Computed properties of WNbCSn (P-6m2)

WNbCSn was modelled from VNbCSn (P-6m2) by replacing V by W.

How was it computed?
We optimised the atoms and lattice with plane-wave r2SCAN in our DFT code, keeping the symmetry. For comparison we relaxed it with the hybrid HSE06 (our DFT code).

Computing times, on virtual CPUs of a shared AMD EPYC server
Method | k-points | One run
r2SCAN (our DFT code) | 13×13×3 | 63 s on 1 CPU
MS-B86bl (VASP) | 13×13×3 | not given
r2SCAN+SOC (our DFT code) | 13×13×3 | 2 min on 1 CPU
HSE06 (our DFT code) | 11×11×3 | 40 s on 6 CPUs
One run is the wall time to compute the 8-atom cell from scratch, at fixed geometry with those k-points, plus any analysis of its bands, orbitals and charges, which differs between methods.

The formation energy's elemental references include diamond-cubic C. The resistivity is only the part that phonons cause in a perfect, ordered crystal, by the Boltzmann equation with harmonic phonons and no thermal expansion. In tests, half of 74 compounds measured 1.1 to 2 times r2SCAN's value, or 1.2 to 2.1 times PBEsol's, in part from their defects. A quarter measured more, carbides often several times as much, and a few about a third less than was computed. Spin-orbit coupling is left out, and can matter with W: in tests with Ta, W, Re, Ir and Pt, leaving it out put the resistivity 4 to 36% low. With a mean free path under about 3 nm a real metal's resistivity begins to saturate. That is left out, and may be why PBEsol puts titanium's and vanadium's about 25% high. Vanadium's is 60% high in r2SCAN, which makes its coupling too strong. The mean over directions is the inverse of the mean conductivity, and is near a polycrystal's value. HSE06 tends to make a metal's bands too wide and its moments too large, so a GGA is often nearer to measurement.

What does the calculation predict?
Property | Method and value
Formation energy (eV/atom) | r2SCAN gives −0.126, HSE06 gives −0.137
Volume per atom (Å³) | r2SCAN gives 15.34, HSE06 gives 15.15
Resistivity from phonons at 300 K (mean over directions), in μΩ cm | r2SCAN gives 47.3

It has no band gap in r2SCAN, and the states at the Fermi level are mainly Nb d and W d. It has none in HSE06 either.

What is known of its stability?
At 0 K, r2SCAN finds no imaginary vibration in a supercell of 400 atoms.

Where are the atoms?
{"space_group": "P-6m2 (No. 187)", "abc_angstrom": [3.231, 3.231, 13.575], "angles": [90, 90, 120], "sites": [["C", "2h", 0.3333, 0.6667, 0.2406], ["W", "2g", 0, 0, 0.1667], ["Nb", "2i", 0.6667, 0.3333, 0.3289], ["Sn", "1e", 0.6667, 0.3333, 0], ["Sn", "1b", 0, 0, 0.5]]}